Relaxed structures: Pb2TiNbO6

Shear strain was applied to Pb2TiNbO6 between [100] and [001]. The strain is the decrease of the right angle between them, in hundredths of a radian. Only the atoms relaxed in the strained cells.

Pb2TiNbO6 (P4/mmm), +1.5% shear strain between [100] and [001], relaxed in PBEsol (GPAW):
{"group": "P2/m", "cell": {"a": 3.982, "b": 3.981, "c": 7.96, "beta": 90.86}, "sites": [["Nb", "1h", 0.5, 0.5, 0.5], ["O", "1b", 0, 0.5, 0], ["O", "1d", 0.5, 0, 0], ["O", "1f", 0, 0.5, 0.5], ["O", "1g", 0.5, 0, 0.5], ["O", "2n", 0.4995, 0.5, 0.7518], ["Pb", "2m", 0.001, 0, 0.232], ["Ti", "1e", 0.5, 0.5, 0]]}

Pb2TiNbO6 (P4/mmm), +3% shear strain between [100] and [001], relaxed in PBEsol (GPAW):
{"group": "P2/m", "cell": {"a": 3.982, "b": 3.981, "c": 7.961, "beta": 91.72}, "sites": [["Nb", "1h", 0.5, 0.5, 0.5], ["O", "1b", 0, 0.5, 0], ["O", "1d", 0.5, 0, 0], ["O", "1f", 0, 0.5, 0.5], ["O", "1g", 0.5, 0, 0.5], ["O", "2n", 0.4993, 0.5, 0.7518], ["Pb", "2m", 0.0025, 0, 0.232], ["Ti", "1e", 0.5, 0.5, 0]]}

Pb2TiNbO6 (P4/mmm), +4.5% shear strain between [100] and [001], relaxed in PBEsol (GPAW):
{"group": "P2/m", "cell": {"a": 3.982, "b": 3.981, "c": 7.962, "beta": 92.58}, "sites": [["Nb", "1h", 0.5, 0.5, 0.5], ["O", "1b", 0, 0.5, 0], ["O", "1d", 0.5, 0, 0], ["O", "1f", 0, 0.5, 0.5], ["O", "1g", 0.5, 0, 0.5], ["O", "2n", 0.5, 0.5, 0.2483], ["Pb", "2m", 0.007, 0, 0.2319], ["Ti", "1e", 0.5, 0.5, 0]]}
